Relaxed structures: PbSnS2

The crystal structure of PbSnS2 was changed from C2/m to Pmc21, R-3m or Cm. The composition was held, and the atoms and the lattice relaxed within each structure's symmetry.

PbSnS2 (C2/m), relaxed in rev-vdW-DF2 (VASP):
{"group": "C2/m", "cell": {"a": 13.795, "b": 4.161, "c": 7.213, "beta": 100.08}, "sites": [["Pb", "4i", 0.1264, 0.5, 0.8746], ["S", "2a", 0, 0, 0], ["S", "2d", 0, 0.5, 0.5], ["S", "4i", 0.2477, 0.5, 0.2605], ["Sn", "4i", 0.1237, 0, 0.3759]]}

PbSnS2 (C2/m), relaxed in vdW-DF-cx (SIESTA):
{"group": "C2/m", "cell": {"a": 13.796, "b": 4.163, "c": 7.217, "beta": 100.09}, "sites": [["Pb", "4i", 0.1268, 0.5, 0.875], ["S", "2a", 0, 0, 0], ["S", "2d", 0, 0.5, 0.5], ["S", "4i", 0.2476, 0.5, 0.2607], ["Sn", "4i", 0.1233, 0, 0.3755]]}

PbSnS2 (Pmc21), relaxed in vdW-DF-cx (SIESTA):
{"group": "Pmc2_1", "cell": {"a": 4.14, "b": 4.223, "c": 11.523}, "sites": [["Pb", "2a", 0, 0.1456, 0.6149], ["S", "2a", 0, 0.213, 0.8615], ["S", "2b", 0.5, 0.3108, 0.1487], ["Sn", "2b", 0.5, 0.3655, 0.3748]]}

PbSnS2 (R-3m), relaxed in rev-vdW-DF2 (VASP):
{"group": "R-3m", "cell": {"a": 4.163, "c": 20.403}, "sites": [["Pb", "3a", 0, 0, 0], ["S", "6c", 0, 0, 0.2474], ["Sn", "3b", 0, 0, 0.5]]}

PbSnS2 (R-3m), relaxed in vdW-DF-cx (SIESTA):
{"group": "R-3m", "cell": {"a": 4.165, "c": 20.41}, "sites": [["Pb", "3a", 0, 0, 0], ["S", "6c", 0, 0, 0.2473], ["Sn", "3b", 0, 0, 0.5]]}

PbSnS2 (Cm), relaxed in rev-vdW-DF2 (VASP):
{"group": "Cm", "cell": {"a": 13.807, "b": 4.161, "c": 7.215, "beta": 100.01}, "sites": [["Pb", "2a", 0.0056, 0.5, 0.4755], ["Pb", "2a", 0.2581, 0.5, 0.2242], ["S", "2a", 0.1279, 0, 0.3418], ["S", "2a", 0.1293, 0.5, 0.8462], ["S", "2a", 0.3764, 0.5, 0.6046], ["S", "2a", 0.3809, 0, 0.0841], ["Sn", "2a", 0.0092, 0, 0.9746], ["Sn", "2a", 0.257, 0, 0.7269]]}
